Relaxed structures: MoIrNi

In MoIrNi, every Ni atom was replaced by Co or Au. Each began in the structure of MoIrNi, and the atoms and the lattice relaxed within its symmetry.

MoIrNi (P21/m), relaxed in TM (VASP):
{"group": "P2_1/m", "cell": {"a": 4.596, "b": 4.304, "c": 4.642, "beta": 119.57}, "sites": [["Ir", "2e", 0.4905, 0.75, 0.8253], ["Mo", "2e", 0.181, 0.75, 0.1841], ["Ni", "2e", 0.1581, 0.25, 0.502]]}

MoIrNi (P21/m), relaxed in r2SCAN+rVV10 (our DFT code):
{"group": "P2_1/m", "cell": {"a": 4.597, "b": 4.299, "c": 4.634, "beta": 119.56}, "sites": [["Ir", "2e", 0.4909, 0.75, 0.8243], ["Mo", "2e", 0.1823, 0.75, 0.1842], ["Ni", "2e", 0.1561, 0.25, 0.5027]]}

MoIrNi (P21/m), relaxed in vdW-DF-C09 (SIESTA):
{"group": "P2_1/m", "cell": {"a": 4.597, "b": 4.301, "c": 4.632, "beta": 119.5}, "sites": [["Ir", "2e", 0.4924, 0.75, 0.8245], ["Mo", "2e", 0.181, 0.75, 0.1839], ["Ni", "2e", 0.1568, 0.25, 0.5009]]}

MoIrCo (P21/m), relaxed in r2SCAN+rVV10 (our DFT code):
{"group": "P2_1/m", "cell": {"a": 4.6, "b": 4.22, "c": 4.655, "beta": 119.25}, "sites": [["Co", "2e", 0.1583, 0.25, 0.5102], ["Ir", "2e", 0.4819, 0.75, 0.8204], ["Mo", "2e", 0.1738, 0.75, 0.1833]]}

MoIrAu (P21/m), relaxed in PBEsol (our DFT code):
{"group": "P2_1/m", "cell": {"a": 4.806, "b": 4.531, "c": 4.821, "beta": 119.68}, "sites": [["Au", "2e", 0.4884, 0.75, 0.1616], ["Ir", "2e", 0.1584, 0.75, 0.4901], ["Mo", "2e", 0.1732, 0.25, 0.1881]]}

MoIrAu (P21/m), relaxed in TM (VASP):
{"group": "P2_1/m", "cell": {"a": 4.81, "b": 4.546, "c": 4.837, "beta": 119.71}, "sites": [["Au", "2e", 0.4897, 0.75, 0.1611], ["Ir", "2e", 0.1594, 0.75, 0.4906], ["Mo", "2e", 0.1739, 0.25, 0.189]]}

MoIrAu (P21/m), relaxed in r2SCAN+rVV10 (our DFT code):
{"group": "P2_1/m", "cell": {"a": 4.807, "b": 4.548, "c": 4.843, "beta": 119.75}, "sites": [["Au", "2e", 0.4889, 0.75, 0.1589], ["Ir", "2e", 0.1596, 0.75, 0.4884], ["Mo", "2e", 0.1747, 0.25, 0.192]]}

MoIrAu (P21/m), relaxed in HSE06 (our DFT code):
{"group": "P2_1/m", "cell": {"a": 4.776, "b": 4.56, "c": 4.827, "beta": 119.23}, "sites": [["Au", "2e", 0.3328, 0.75, 0.8444], ["Ir", "2e", 0.326, 0.25, 0.4876], ["Mo", "2e", 0.0213, 0.75, 0.2006]]}

MoIrAu (P21/m), relaxed in vdW-DF-C09 (SIESTA):
{"group": "P2_1/m", "cell": {"a": 4.818, "b": 4.547, "c": 4.84, "beta": 119.75}, "sites": [["Au", "2e", 0.4885, 0.75, 0.1601], ["Ir", "2e", 0.1584, 0.75, 0.4875], ["Mo", "2e", 0.1735, 0.25, 0.1902]]}

MoIrAu (P21/m), held on the lattice of MoIrNi, relaxed in r2SCAN (our DFT code):
{"group": "P2_1/m", "cell": {"a": 4.611, "b": 4.312, "c": 4.646, "beta": 119.58}, "sites": [["Au", "2e", 0.1652, 0.25, 0.4913], ["Ir", "2e", 0.4955, 0.25, 0.1602], ["Mo", "2e", 0.1781, 0.75, 0.1702]]}

MoIrAu (P21/m), held on the lattice of MoIrNi, relaxed in PBEsol (our DFT code):
{"group": "P2_1/m", "cell": {"a": 4.589, "b": 4.292, "c": 4.631, "beta": 119.59}, "sites": [["Au", "2e", 0.166, 0.25, 0.4909], ["Ir", "2e", 0.4962, 0.25, 0.16], ["Mo", "2e", 0.1764, 0.75, 0.1701]]}

MoIrAu (P21/m), held on the lattice of MoIrNi, relaxed in r2SCAN+rVV10 (our DFT code):
{"group": "P2_1/m", "cell": {"a": 4.597, "b": 4.299, "c": 4.634, "beta": 119.56}, "sites": [["Au", "2e", 0.1654, 0.25, 0.4914], ["Ir", "2e", 0.4959, 0.25, 0.1604], ["Mo", "2e", 0.1775, 0.75, 0.1702]]}
